Relaxed structures: Rb2SnClBr5

In Rb2SnClBr5, every Sn atom was replaced by Ti or Hf. Each began in the structure of Rb2SnClBr5, and the atoms and the lattice relaxed within its symmetry.

Rb2SnClBr5 (I4mm), relaxed in rev-vdW-DF2 (Quantum ESPRESSO):
{"group": "I4mm", "cell": {"a": 7.501, "c": 10.512}, "sites": [["Br", "2a", 0, 0, 0.4997], ["Br", "8c", 0.2484, 0.2484, 0.7497], ["Cl", "2a", 0, 0, 0.9865], ["Rb", "4b", 0, 0.5, 0.4994], ["Sn", "2a", 0, 0, 0.7505]]}

Rb2HfClBr5 (I4mm), relaxed in PBEsol (VASP) (doubtful: two programs disagree under PBEsol):
{"group": "I4mm", "cell": {"a": 7.474, "c": 10.426}, "sites": [["Br", "2a", 0, 0, 0.5025], ["Br", "8c", 0.2458, 0.2458, 0.7493], ["Cl", "2a", 0, 0, 0.9835], ["Hf", "2a", 0, 0, 0.7518], ["Rb", "4b", 0, 0.5, 0.4996]]}

Rb2HfClBr5 (I4mm), relaxed in rev-vdW-DF2 (Quantum ESPRESSO):
{"group": "I4mm", "cell": {"a": 7.494, "c": 10.434}, "sites": [["Br", "2a", 0, 0, 0.5011], ["Br", "8c", 0.2471, 0.2471, 0.749], ["Cl", "2a", 0, 0, 0.9859], ["Hf", "2a", 0, 0, 0.752], ["Rb", "4b", 0, 0.5, 0.4996]]}
